NaCu2AsTe4 (I-42m)

This crystal was derived from AgCu2AsS4 (I-42m) by replacing S by Te, then replacing Ag by Na.

r2SCAN: meta-GGA DFT (our DFT code), gave the structure
HSE06: hybrid DFT (our DFT code), relaxed for itself
PBEsol: plane-wave DFT (our DFT code), relaxed for itself
PET-OMat-S: machine-learned potential, relaxed for itself

Computing times, on virtual CPUs of a shared AMD EPYC server
Method | k-points | One run
r2SCAN (our DFT code) | 9×9×9 | 4.6 min on 1 CPU
PBEsol (our DFT code) | 9×9×9 | 2.7 min on 1 CPU
MS-B86bl (VASP) | 9×9×9 | not given
HSE03 (our DFT code) | 9×9×9 | 2 min on 16 CPUs
HSE06 (our DFT code) | 9×9×9 | 95 s on 16 CPUs
PET-OMat-S | n/a | under 1 s on 1 CPU
One run is the wall time to compute the 8-atom cell from scratch, at fixed geometry with those k-points, plus any analysis of its bands, orbitals and charges, which differs between methods.

Spin-orbit coupling is left out of the properties listed below, though the crystal holds Te.

The crystal is tetragonal (I-42m). Its primitive cell in POSCAR format:
NaCu2AsTe4
1.0
-3.2395 3.2395 5.6445
3.2395 -3.2395 5.6445
3.2395 3.2395 -5.6445
Te Cu As Na
4 2 1 1
Direct
0.1297 0.5798 0
0.4202 0.4202 0.5499
0.5798 0.1297 0
0.8703 0.8703 0.4501
0.25 0.75 0.5
0.75 0.25 0.5
0.5 0.5 0
0 0 0

Na has 4 Te at 3.01 Å; Cu has 4 Te at 2.59 Å.

At 0 K, r2SCAN finds no imaginary vibration at the zone centre, though PBEsol finds it unstable, with imaginary vibration at the zone centre (down to 27i cm⁻¹).

Property | r2SCAN | HSE06 | PBEsol | PET-OMat-S
Band gap (eV) | 0.32 | 0.99 | 0.09 | n/a
Formation energy (eV/atom) | −0.204 | −0.257 | −0.094 | −0.151
Volume per atom (Å³) | 29.62 | 29.82 | 28.91 | 30.45
Harmonic-mean electron mass (m_e) | 0.080 | n/a | n/a | n/a
Harmonic-mean hole mass (m_e) | n/a | 0.55 | n/a | n/a
Highest TO phonon at Γ (cm⁻¹) | 204 | 229 | 202 | 192

In r2SCAN the valence edge is mainly Te p and Cu d.